Crystal record: TaMn3S8 (R-3m)

TaMn3S8 was built from NbS2 (R-3m) by replacing Nb by Mn, then replacing 25% of the Mn by Ta in an ordered pattern.

How was it computed?
We optimised the atoms and lattice with plane-wave r2SCAN+rVV10 in our DFT code, keeping the symmetry. We then ran the hybrid HSE06 (our DFT code) on the result.

Computing times, on virtual CPUs of a shared AMD EPYC server
Method | k-points | One run
r2SCAN+rVV10 (our DFT code) | 7×7×7 | 70 s on 2 CPUs
HSE06 (our DFT code) | 7×7×7 | 59 s on 16 CPUs
HSE06 (VASP) | 4×4×4 | not given
PBEsol+DMFT (w2dynamics) | 6×6×6 | not given
One run is the wall time to compute the 12-atom cell from scratch, at fixed geometry with those k-points, plus any analysis of its bands, orbitals and charges, which differs between methods. DMFT's k-points and times are for primitive cells, which can have fewer atoms, and one run covers its bands and all the iterations of its loop.

r2SCAN+rVV10 tends to overstate a metal's moments. The formation energy's elemental references include antiferromagnetic fcc Mn and the S8 molecule. HSE06 tends to make a metal's bands too wide and its moments too large, so a GGA is often nearer to measurement. Bulk TaMn3S8 was computed with parallel spins. At its relaxed geometry under rVV10, the lower of two antiparallel starts ends within 15 meV per magnetic atom, so the true order is left open. That test may not hold for r2SCAN+rVV10, which finds much larger moments.

Where are the atoms?
The crystal is trigonal (R-3m). Its primitive cell in fractional coordinates:
a, b, c = 6.783, 6.783, 6.99 Å; α, β, γ = 60.97°, 90°, 60°
S 0.7426 0.5147 0.2279
S 0.7381 0.0116 0.2388
S 0.2503 0.4994 0.2388
S 0.2503 0.0116 0.2388
S 0.2574 0.4853 0.7721
S 0.2619 0.9884 0.7612
S 0.7497 0.5006 0.7612
S 0.7497 0.9884 0.7612
Ta 0 0 0
Mn 0 0.5 0
Mn 0.5 0 0
Mn 0.5 0.5 0

What is known of its stability?
At 0 K, r2SCAN+rVV10 finds no imaginary vibration at the zone centre, though rVV10 in our DFT code finds it unstable, with imaginary vibration at the zone centre (down to 60i cm⁻¹).

What does the calculation predict?
Formation energy (eV/atom): r2SCAN+rVV10 gives −0.962
Spin moment per atom (μB): r2SCAN+rVV10 gives 0.82, HSE06 gives 0.83
Volume per atom (Å³): r2SCAN+rVV10 gives 19.23

It has no band gap in r2SCAN+rVV10. It has none in HSE06 either. Dynamical mean-field theory (PBEsol+DMFT in w2dynamics; U = 6 eV and J = 0.76 eV on Mn d; a static U of 3 eV on S p) describes the paramagnet at 600 K. Such results depend on U and J, and some true Mott insulators stay metals. The paramagnet is a metal whose carriers scatter strongly off the large moments of Mn, so no mass enhancement is given. It has unscreened d moments of up to 2.9 μB.